Relaxed structures: Pb4S2SeTe

One point defect at a time was put into strained Pb4S2SeTe: S vacancy (site 2 of 2); S-on-Se antisite. The perfect cell has 32 atoms. Its lattice was held, and the atoms relaxed.

Pb4S2SeTe (R3m), under -2% of biaxial strain in the (0001) plane, relaxed in PBE (Quantum ESPRESSO):
{"group": "R3m", "cell": {"a": 4.293, "c": 43.767}, "sites": [["Pb", "3a", 0, 0, 0.1316], ["Pb", "3a", 0, 0, 0.3709], ["Pb", "3a", 0, 0, 0.6205], ["Pb", "3a", 0, 0, 0.8759], ["S", "3a", 0, 0, 0.2489], ["S", "3a", 0, 0, 0.5041], ["Se", "3a", 0, 0, 0.9964], ["Te", "3a", 0, 0, 0.7517]]}

A neutral S vacancy (site 2 of 2) in Pb4S2SeTe (R3m), under -2% of biaxial strain in the (0001) plane, 32-atom cell, spin-polarized, relaxed in PBE (Quantum ESPRESSO):
{"group": "R3m", "cell": {"a": 8.586, "c": 43.767}, "sites": [["Pb", "3a", 0, 0, 0.1235], ["Pb", "3a", 0, 0, 0.3791], ["Pb", "3a", 0, 0, 0.6287], ["Pb", "3a", 0, 0, 0.8677], ["Pb", "9b", 0.0003, 0.5001, 0.8677], ["Pb", "9b", 0.001, 0.5005, 0.629], ["Pb", "9b", 0.004, 0.502, 0.3799], ["Pb", "9b", 0.1679, 0.3358, 0.4562], ["S", "3a", 0, 0, 0.4942], ["S", "9b", 0.0001, 0.5, 0.7517], ["S", "9b", 0.0018, 0.5009, 0.4959], ["Se", "3a", 0, 0, 0.006], ["Se", "9b", 0.1673, 0.3346, 0.3378], ["Te", "3a", 0, 0, 0.2486], ["Te", "9b", 0.0001, 0.5001, 0.2486]]}

A neutral S-on-Se antisite in Pb4S2SeTe (R3m), under -2% of biaxial strain in the (0001) plane, 32-atom cell, relaxed in PBE (Quantum ESPRESSO):
{"group": "R3m", "cell": {"a": 8.586, "c": 43.767}, "sites": [["Pb", "3a", 0, 0, 0.124], ["Pb", "3a", 0, 0, 0.3793], ["Pb", "3a", 0, 0, 0.6286], ["Pb", "3a", 0, 0, 0.8681], ["Pb", "9b", 0.0006, 0.5003, 0.8686], ["Pb", "9b", 0.0055, 0.5027, 0.6298], ["Pb", "9b", 0.1675, 0.3351, 0.457], ["Pb", "9b", 0.1695, 0.339, 0.7119], ["S", "3a", 0, 0, 0.0045], ["S", "3a", 0, 0, 0.4965], ["S", "3a", 0, 0, 0.7507], ["S", "9b", 0.0002, 0.5001, 0.4959], ["S", "9b", 0.0005, 0.5002, 0.751], ["Se", "9b", 0.0002, 0.5001, 0.0035], ["Te", "3a", 0, 0, 0.2502], ["Te", "9b", 0.1669, 0.3339, 0.5817]]}
